Crystal record: Cd3AlN3 (P4/mmm)

Cd3AlN3 was derived from Zn3BN3 (P4/mmm; itself made from Ca3BN3 by substitution) by replacing Zn by Mn, then replacing Mn by Cd, then replacing B by Al.

PBEsol: plane-wave DFT, gave the structure
PET-OMat-S: machine-learned potential, relaxed for itself
r2SCAN: meta-GGA DFT, relaxed for itself

Computing times, on virtual CPUs of a shared Intel Xeon (Granite Rapids) server
Method | k-points | One run
PBEsol | 11×11×4 | 38 s on 1 CPU
r2SCAN | 11×11×4 | 31 s on 1 CPU
PET-OMat-S | n/a | under 1 s on 1 CPU
One run is the wall time to compute the 7-atom cell from scratch, at fixed geometry with those k-points, plus any analysis of its bands, orbitals and charges, which differs between methods.

A machine-learned potential finds that this structure, once disturbed, distorts and gains at least 214 meV per atom. The density of states is a broadened average over interpolated bands, and can be 20% or more from the value at the Fermi level itself.

Property | PBEsol | PET-OMat-S | r2SCAN
Formation energy (eV/atom) | 0.367 | 0.379 | 0.302
Volume per atom (Å³) | 14.23 | 15.12 | 14.56
Density of states at E_F (states/eV per atom) | 0.15 | n/a | 0.13
Highest phonon at Γ (cm⁻¹) | 927 | 913 | n/a

It has no band gap in PBEsol, and the states at the Fermi level are mainly N p.

At 0 K, PBEsol finds almost no stiffness against one strain. In PBEsol it is unstable against its elements.

data_Cd3AlN3
_symmetry_space_group_name_H-M 'P4/mmm'
_symmetry_Int_Tables_number 123
_cell_length_a 3.318
_cell_length_b 3.318
_cell_length_c 9.051
_cell_angle_alpha 90
_cell_angle_beta 90
_cell_angle_gamma 90
loop_
_atom_site_label
_atom_site_fract_x
_atom_site_fract_y
_atom_site_fract_z
Al1 0 0 0.5
N1 0 0 0.3049
N2 0.5 0.5 0
Cd1 0 0 0
Cd2 0.5 0.5 0.2516